Monoclinic CuAlW2O8 from first principles

This crystal was derived from CuGaW2O8 (P2; itself made from ZnWO4 by substitution) by replacing Ga by Al.

Quantum ESPRESSO relaxed the cell in PBEsol, with GBRV 1.5 ultrasoft PBEsol pseudopotentials, cutoffs of 50 Ry for the orbitals and 400 Ry for the density, and Gaussian smearing of 0.02 eV. A copy was also relaxed with local-orbital PBE+U (SIESTA; U = 5 eV on Cu 3d) and the machine-learned potential MACE-MPA-0.

Computing times, on virtual CPUs of a shared server
Method | k-points | One run
PBEsol (Quantum ESPRESSO) | 6×5×5 | 3.6 min on 8 CPUs
PBE+U (SIESTA) | 6×5×5 | not given
MACE-MPA-0 | n/a | 1.1 s on 1 CPU
One run is the wall time to compute the 12-atom cell from scratch, at fixed geometry with those k-points, plus any analysis of its bands, orbitals and charges, which differs between methods.

Spin-orbit coupling is left out of the properties listed below, though the crystal holds W.

The crystal is monoclinic (P2). Its primitive cell in extended XYZ format, in Å:
12
Lattice="-0.0455 0 -4.5449 0 5.5719 0 4.903 0 -0.0126" pbc="T T T"
O 4.021 0.684 -3.465
O 0.836 0.684 -1.092
O 3.308 4.974 -0.966
O 1.549 4.974 -3.592
O 1.558 2.055 -3.344
O 3.3 2.055 -1.213
O 0.67 3.401 -1.21
O 4.188 3.401 -3.348
Cu 2.429 3.712 -2.279
Al -0.023 1.926 -2.272
W 2.451 0.977 -0.006
W 0 4.589 0

Al has 6 O at 1.91 to 1.95 Å; Cu has 6 O at 2.02 to 2.15 Å; W has 6 O at 1.82 to 2.16 Å.

At 0 K, MACE-MPA-0 finds no imaginary vibration in a supercell of 48 atoms.

Property | Method and value
Band gap (eV) | PBEsol gives 0.78, PBE+U gives 1.11
Formation energy (eV/atom) | PBEsol gives −2.120
Volume per atom (Å³) | PBEsol gives 10.35, PBE+U gives 10.85, MACE-MPA-0 gives 11.05
Bulk modulus (GPa) | MACE-MPA-0 gives 155

In PBEsol the gap is nearly direct; the valence edge is mainly Cu d; the conduction edge is mainly W d.